Monoclinic Li4Mn5Sb3O16 from first principles

The starting structure is Materials Project mp-756961.

Method
VASP relaxed the atoms and the lattice in PBE+U, with PBE PAW potentials (Li_sv, O, Mn_pv, Sb), a 520 eV cutoff, Gaussian smearing of 0.05 eV, U = 3.9 eV on Mn d and 4×4×2 k-points along the computed cell's own vectors. r2SCAN was run once at that geometry, with no U, from the same starting spins. The spins are collinear and spin–orbit coupling is left out, so no moment has an orbital part. An atom's moment is the part within a sphere round it, so the atoms' moments needn't add up to the cell's. In a test, such moments on V to Ni lay typically 0.2 to 0.4 μB from measured ordered moments. In a test, a search of spin orders like the one below ended with antiparallel spins for three in four known antiferromagnets, and with parallel ones for seven in eight ferromagnets.

Computing times, on virtual CPUs of a shared Intel Xeon server
Method | k-points | Work | Runs | Total CPU time
PBE+U (VASP) | 4×4×2 | 1 cell of 28 atoms, relaxed | 6 | 4.5 h
r2SCAN (VASP) | 4×4×2 | 1 cell of 28 atoms, fixed geometry | 1 | 1.7 h
A total includes any relaxation, mostly from another method's geometry, and further runs for band edges, spin states, other properties or references, whose cells and meshes can differ.

In a metal, r2SCAN tends to overstate moments. The PBE+U formation energy is against the pure elements, each relaxed by the same method but with no U on Mn. It includes the fitted corrections of Wang et al. (2021) that the Materials Project uses: −0.687 eV for each O and −1.668 eV for each Mn. In a test on known compounds, such values lay typically 0.05 eV per atom from measured enthalpies, and over 0.18 in one case of ten. It doesn't show whether the crystal is stable against other compounds.

Structure
The crystal is monoclinic, Cm (No. 8), with a = 10.760 Å, b = 6.121 Å, c = 9.983 Å, β = 90.1°. These and the sites are of the conventional cell, and the computed one has 28 atoms.

Element | Site | Position | Spin moment in PBE+U (μB) | Spin moment in r2SCAN (μB)
Li | 2a | 0.3364, 0, 0.1352 | 0.00 | 0.00
Li | 2a | 0.0115, 0, 0.0061 | 0.00 | 0.00
Li | 2a | 0.9994, 0, 0.4929 | 0.00 | 0.00
Li | 2a | 0.6779, 0, 0.6003 | 0.00 | 0.00
O | 4b | 0.4166, 0.2679, 0.3952 | 0.00 | 0.03
O | 2a | 0.4913, 0, 0.6707 | 0.02 | 0.03
O | 2a | 0.3511, 0, 0.9013 | 0.03 | 0.05
O | 2a | 0.9902, 0, 0.6756 | 0.04 | 0.05
O | 2a | 0.9841, 0, 0.1797 | 0.04 | 0.07
O | 4b | 0.2646, 0.2263, 0.6742 | −0.02 | 0.01
O | 2a | 0.8493, 0, 0.8959 | 0.02 | 0.03
O | 2a | 0.1464, 0, 0.3872 | −0.07 | −0.02
O | 4b | 0.2392, 0.2733, 0.1688 | 0.00 | 0.03
O | 2a | 0.6770, 0, 0.4034 | 0.04 | 0.07
O | 4b | 0.0766, 0.2325, 0.8903 | −0.03 | 0.00
O | 2a | 0.5187, 0, 0.1807 | −0.08 | −0.02
Mn | 2a | 0.3218, 0, 0.4852 | 4.61 | 4.52
Mn | 2a | 0.1706, 0, 0.7829 | 4.16 | 4.06
Mn | 2a | 0.6566, 0, 0.0165 | 4.61 | 4.52
Mn | 4b | 0.0804, 0.2525, 0.2852 | 3.91 | 3.76
Sb | 4b | 0.4185, 0.2466, 0.7835 | 0.02 | 0.02
Sb | 2a | 0.8266, 0, 0.2841 | 0.03 | 0.03

Results
Property | Method and value
Net spin moment of the 28-atom cell | PBE+U gives 22.00 μB, r2SCAN gives 22.00 μB
Formation energy | PBE+U gives −2.075 eV/atom
Volume | PBE+U gives 11.74 Å³ per atom

In PBE+U the state given has parallel spins, and no gap or one of under 0.1 eV. Its spins started with sizes of 5 μB on Mn. The crystal was first relaxed from a start with parallel spins, and two other patterns of signs were then tried at that geometry. The first state is the one given. The nearest other had antiparallel spins that don't cancel, with a net moment of 2.00 μB for this cell, and lay 18 meV per atom of Mn above it. An order that wasn't tried may lie lower. The relaxation kept the symmetry of the atoms and their starting spins. Any distortions of under 0.02 Å were then averaged out.